Relaxed structures: BiSb3Se2Te4

In BiSb3Se2Te4, every Sb atom was replaced by Sc, As or In. Each began in the structure of BiSb3Se2Te4, and the atoms and the lattice relaxed within its symmetry.

BiSb3Se2Te4 (R3m), relaxed in PBE+D3(BJ) (VASP):
{"group": "R3m", "cell": {"a": 4.219, "c": 58.624}, "sites": [["Bi", "3a", 0, 0, 0.1955], ["Sb", "3a", 0, 0, 0.3021], ["Sb", "3a", 0, 0, 0.7033], ["Sb", "3a", 0, 0, 0.8003], ["Se", "3a", 0, 0, 0.3949], ["Se", "3a", 0, 0, 0.4974], ["Te", "3a", 0, 0, 0.0031], ["Te", "3a", 0, 0, 0.1042], ["Te", "3a", 0, 0, 0.6057], ["Te", "3a", 0, 0, 0.8934]]}

BiSc3Se2Te4 (R3m), relaxed in PBE+D3(BJ) (VASP):
{"group": "R3m", "cell": {"a": 4.055, "c": 59.014}, "sites": [["Bi", "3a", 0, 0, 0.1957], ["Sc", "3a", 0, 0, 0.3043], ["Sc", "3a", 0, 0, 0.7022], ["Sc", "3a", 0, 0, 0.8007], ["Se", "3a", 0, 0, 0.389], ["Se", "3a", 0, 0, 0.4943], ["Te", "3a", 0, 0, 0.0025], ["Te", "3a", 0, 0, 0.1068], ["Te", "3a", 0, 0, 0.6107], ["Te", "3a", 0, 0, 0.8938]]}

BiAs3Se2Te4 (R3m), relaxed in PBE+D3(BJ) (VASP):
{"group": "R3m", "cell": {"a": 4.049, "c": 56.47}, "sites": [["As", "3a", 0, 0, 0.3048], ["As", "3a", 0, 0, 0.7027], ["As", "3a", 0, 0, 0.7977], ["Bi", "3a", 0, 0, 0.1944], ["Se", "3a", 0, 0, 0.3934], ["Se", "3a", 0, 0, 0.4941], ["Te", "3a", 0, 0, 0.0045], ["Te", "3a", 0, 0, 0.1034], ["Te", "3a", 0, 0, 0.6098], ["Te", "3a", 0, 0, 0.8953]]}

BiAs3Se2Te4 (Cm), held on the lattice of BiSb3Se2Te4, relaxed in PBE+D3(BJ) (VASP) (doubtful: the cells may differ in a second way, such as a distortion that only some of them made, so their differences needn't come from the stated change):
{"group": "Cm", "cell": {"a": 7.305, "b": 4.22, "c": 19.687, "beta": 97.13}, "sites": [["As", "2a", 0.2482, 0.5, 0.1124], ["As", "2a", 0.2833, 0.5, 0.3901], ["As", "2a", 0.3423, 0, 0.9264], ["Bi", "2a", 0.1691, 0, 0.5711], ["Se", "2a", 0.3989, 0, 0.1802], ["Se", "2a", 0.4671, 0, 0.4744], ["Te", "2a", 0.0153, 0, 0.02], ["Te", "2a", 0.085, 0, 0.3129], ["Te", "2a", 0.126, 0.5, 0.8466], ["Te", "2a", 0.3648, 0.5, 0.6659]]}
